Magnetic moments of Eu2AlSi6 (C2/m)

The starting structure is that of Gd2AlGe6 (C2/m), with Gd replaced by Eu, and Ge replaced by Si.

Method
VASP relaxed the atoms and the lattice in PBE+U, with PBE PAW potentials (Al, Si, Eu), a 520 eV cutoff, Gaussian smearing of 0.1 eV, U = 6 eV on Eu f and 5×5×3 k-points along the computed cell's own vectors. The spins are collinear and spin–orbit coupling is left out, so no moment has an orbital part. An atom's moment is the part within a sphere round it, so the atoms' moments needn't add up to the cell's. In a test, a search of spin orders like the one below ended with antiparallel spins for three in four known antiferromagnets, and with parallel ones for seven in eight ferromagnets.

Computing times, on virtual CPUs of a shared server
Method | k-points | Work | Runs | Total CPU time
PBE+U (VASP) | 5×5×3 | 1 cell of 18 atoms, relaxed | 7 | 14 h
A total includes any relaxation, mostly from another method's geometry, and further runs for band edges, spin states, other properties or references, whose cells and meshes can differ.

The PBE+U formation energy is against the pure elements, each relaxed by the same method, and has no fitted corrections. In a test on known compounds, such values lay typically 0.05 eV per atom from measured enthalpies, and over 0.18 in one case of ten. It doesn't show whether the crystal is stable against other compounds.

Results
Net spin moment of the 18-atom cell: PBE+U gives 0.00 μB
Formation energy: PBE+U gives −0.268 eV/atom
Volume: PBE+U gives 20.50 Å³ per atom

In PBE+U the state given has antiparallel spins that cancel, and no gap or one of under 0.1 eV. Its spins started with sizes of 7 μB on Eu. The crystal was first relaxed from a start with parallel spins, and two other patterns of signs were then tried at that geometry. The lower lay 4 meV per atom of Eu below the first state, so it was relaxed in its turn and is the one given. The first had parallel spins, with a net moment of 28.05 μB for this cell. So small a difference leaves the true order open. The relaxation kept the symmetry of the atoms and their starting spins. Any distortions of under 0.02 Å were then averaged out.

Structure
The crystal is monoclinic (C2/m). Its 18-atom cell in fractional coordinates:
a, b, c = 5.895, 5.895, 10.844 Å; α, β, γ = 97.38°, 97.38°, 94.28°
Al 0.1991 0.1991 0.8016
Al 0.8009 0.8009 0.1984
Si 0.8573 0.8573 0.4405
Si 0.1427 0.1427 0.5595
Si 0.6395 0.6395 0.5655
Si 0.3605 0.3605 0.4345
Si 0.9309 0.5161 0.8937
Si 0.5161 0.9309 0.8937
Si 0.0691 0.4839 0.1063
Si 0.4839 0.0691 0.1063
Si 0.926 0.926 0.8939
Si 0.074 0.074 0.1061
Si 0.5208 0.5208 0.8939
Si 0.4792 0.4792 0.1061
Eu 0.1661 0.6671 0.6679
Eu 0.6671 0.1661 0.6679
Eu 0.8339 0.3329 0.3321
Eu 0.3329 0.8339 0.3321

Spin moments in μB, in the same order of atoms:
PBE+U: 0.00 0.00 0.01 −0.01 −0.01 0.01 −0.01 −0.01 0.01 0.01 −0.01 0.01 −0.01 0.01 6.69 6.69 −6.69 −6.69